Pd3TiTeSe7 (Cm)

Pd3TiTeSe7 was built from Pt3TiTeSe7 (Cm; itself made from PtSe2 by substitution) by replacing Pt by Pd.

Method
The geometry is from r2SCAN+D3(BJ) (VASP, 450 eV cutoff) under symmetry constraints. Single-point runs followed with the hybrid HSE06+D3(BJ) (VASP). Values from rev-vdW-DF2 (VASP) follow a separate relaxation.

Computing times, on virtual CPUs of a shared AMD EPYC server
Method | k-points | One run
r2SCAN+D3(BJ) (VASP) | 5×5×5 | 3 min on 8 CPUs
rev-vdW-DF2 (VASP) | 5×5×5 | 2.4 min on 8 CPUs
mBEEF (VASP) | 5×5×5 | 7.9 min on 4 CPUs
HSE06+D3(BJ) (VASP) | 6×6×6 | 96 min on 16 CPUs
One run is the wall time to compute the 12-atom cell from scratch, at fixed geometry with those k-points, plus any analysis of its bands, orbitals and charges, which differs between methods. HSE06+D3(BJ) (VASP) takes its exact exchange from every second k-point along each axis.

HSE06+D3(BJ) tends to make a metal's bands too wide and its moments too large, so a GGA is often nearer to measurement. The density of states is a broadened average over interpolated bands, and can be 20% or more from the value at the Fermi level itself.

Properties
Formation energy (eV/atom): r2SCAN+D3(BJ) gives −0.509, rev-vdW-DF2 gives −0.455
Volume per atom (Å³): r2SCAN+D3(BJ) gives 21.57, rev-vdW-DF2 gives 21.36
Density of states within 0.4 eV of E_F (states/eV per atom): r2SCAN+D3(BJ) gives 0.34, HSE06+D3(BJ) gives 0.23, rev-vdW-DF2 gives 0.41

It has no band gap in r2SCAN+D3(BJ), and the states at the Fermi level are mainly Se p and Pd d. It has none in HSE06+D3(BJ) either.

Structure
{"space_group": "Cm (No. 8)", "abc_angstrom": [11.031, 7.389, 8.322], "angles": [90, 130.24, 90], "sites": [["Ti", "2a", 0.0375, 0, 0.0588], ["Se", "4b", 0.4492, 0.2488, 0.1613], ["Se", "2a", 0.3172, 0, 0.3381], ["Se", "4b", 0.031, 0.2466, 0.823], ["Se", "2a", 0.7809, 0, 0.3251], ["Se", "2a", 0.2081, 0, 0.663], ["Te", "2a", 0.7133, 0, 0.6785], ["Pd", "4b", 0.2442, 0.2431, 0.4875], ["Pd", "2a", 0.4944, 0, 0.993]]}